Relaxed structures: SrSnS2

Films of SrSnS2 with (100) faces were cut to different thicknesses. Each has the bulk's composition, and bare surfaces. Indices refer to the conventional cell of the ordered crystal (Pmn21). On the cubic axes of the simpler crystal in which Sr and Sn aren't told apart, (100) is of the type {110}. The in-plane lattice was held at the bulk's, and all atoms relaxed.

The (100) surface of SrSnS2 (Pmn21), 4.1 Å film, relaxed in PBEsol:
8
Lattice="11.7821 0 0 0 4.1731 0 0 0 15.0708" pbc="T T F"
Sn 4.157 2.15 6.521
S 1.449 2.15 6.556
Sr 10.309 2.15 6.698
S 7.485 2.15 6.91
S 4.297 0.064 8.16
Sr 1.473 0.064 8.373
Sn 7.625 0.064 8.55
S 10.333 0.064 8.515

The (100) surface of SrSnS2 (Pmn21), 6.2 Å film, relaxed in PBEsol:
12
Lattice="11.7821 0 0 0 4.1731 0 0 0 17.1415" pbc="T T F"
S 1.506 2.143 6.533
Sr 10.328 2.14 6.594
Sn 4.116 2.142 6.685
S 7.536 2.228 6.714
S 4.36 0.038 8.571
Sn 7.457 0.002 8.571
Sr 1.508 0.054 8.571
S 10.321 0.056 8.571
S 7.536 2.228 10.428
Sn 4.116 2.142 10.457
Sr 10.328 2.14 10.548
S 1.506 2.143 10.609

The (100) surface of SrSnS2 (Pmn21), 8.3 Å film, relaxed in PBEsol:
16
Lattice="11.7821 0 0 0 4.1731 0 0 0 19.2123" pbc="T T F"
Sn 3.633 2.15 5.784
S 1.157 2.15 6.4
S 7.211 2.15 6.744
Sr 10.09 2.15 6.804
S 4.174 0.064 7.368
Sn 6.686 0.064 8.267
Sr 1.478 0.064 8.412
S 10.233 0.064 8.652
S 1.549 2.15 10.56
Sr 10.305 2.15 10.801
Sn 5.097 2.15 10.946
S 7.608 2.15 11.845
Sr 1.692 0.064 12.408
S 4.571 0.064 12.468
S 10.625 0.064 12.812
Sn 8.149 0.064 13.428

The (100) surface of SrSnS2 (Pmn21), 10.4 Å film, relaxed in PBEsol:
20
Lattice="11.7821 0 0 0 4.1731 0 0 0 21.2831" pbc="T T F"
S 7.575 2.131 6.536
Sr 10.407 2.15 6.599
S 1.542 2.16 6.573
Sn 4.118 2.175 6.57
Sn 7.418 0.059 8.238
S 4.405 0.119 8.335
S 10.288 0.064 8.496
Sr 1.514 0.071 8.626
Sn 4.711 2.045 10.642
S 7.16 2.101 10.642
S 1.232 2.154 10.642
Sr 10.113 2.152 10.642
Sr 1.514 0.071 12.657
S 10.288 0.064 12.787
S 4.405 0.119 12.948
Sn 7.418 0.059 13.045
S 7.575 2.131 14.747
Sr 10.407 2.15 14.684
S 1.542 2.16 14.71
Sn 4.118 2.175 14.713
